Cubic Y3MgPt4Sb4 from first principles

Y3MgPt4Sb4 was built from MgPtSb (F-43m) by replacing 75% of the Mg by Y in an ordered pattern.

How was it computed?
Structure relaxed by r2SCAN in the program VASP. Relaxed separately: PBEsol (VASP).

Computing times, on virtual CPUs of a shared Intel Xeon server
Method | k-points | One run
r2SCAN (VASP) | 5×5×5 | 4.1 min on 2 CPUs
PBEsol (VASP) | 5×5×5 | 2 min on 1 CPU
TPSS (VASP) | 5×5×5 | 5 min on 1 CPU
HSE06 (VASP) | 6×6×6 | 22 min on 16 CPUs
One run is the wall time to compute the 12-atom cell from scratch, at fixed geometry with those k-points, plus any analysis of its bands, orbitals and charges, which differs between methods. HSE06 (VASP) takes its exact exchange from every second k-point along each axis.

The thermal expansion is from quasi-harmonic theory to first order, for the perfect crystal. Against 74 measured crystals, r2SCAN's mean coefficient was typically 10% off, and one time in ten 30% or more. PBEsol's was no worse, at 9% and 21%. The phonons were computed in supercells, with k-meshes of their own and a smearing of 0.3 eV. The learned potential's expansion is only a rough guide: typically 10% off PBEsol's, and at times a third or more. A metal's electrons add a small part, which the learned potential leaves out. The heat capacity is that of harmonic phonons and any free electrons at the static lattice, with the work of expansion. Against 65 measured crystals, the heat capacity in r2SCAN or PBEsol was typically 1.5% off, and one time in ten 5% or more.

Where are the atoms?
The crystal is cubic (P-43m). Its primitive cell in POSCAR format:
Y3MgPt4Sb4
1.0
0 6.5284 0
0 0 6.5284
6.5284 0 0
Y Mg Sb Pt
3 1 4 4
Direct
0 0 0
0 0.5 0.5
0.5 0 0.5
0.5 0.5 0
0.5 0.5 0.5
0.5 0 0
0 0.5 0
0 0 0.5
0.7442 0.7442 0.7558
0.7442 0.2558 0.2442
0.2558 0.7442 0.2442
0.2558 0.2558 0.7558

What is known of its stability?
At 0 K, r2SCAN finds no imaginary vibration at the zone centre. Its r2SCAN energy of mixing from MgPtSb and YPtSb in the F-43m structure is +27 meV/atom.

What does the calculation predict?
Method | Formation energy (eV/atom) | Volume per atom (Å³) | Mean linear thermal expansion coefficient at 300 K (10⁻⁶/K) | Heat capacity at constant pressure at 300 K (J/(K·mol of atoms))
r2SCAN | −1.204 | 23.19 | 10.6 | 24.6
PBEsol | −1.078 | 22.69 | 10.2 | 24.6

It has no band gap in r2SCAN, and the states at the Fermi level are mainly Pt d, Y d and Sb p. It has none in HSE06 either.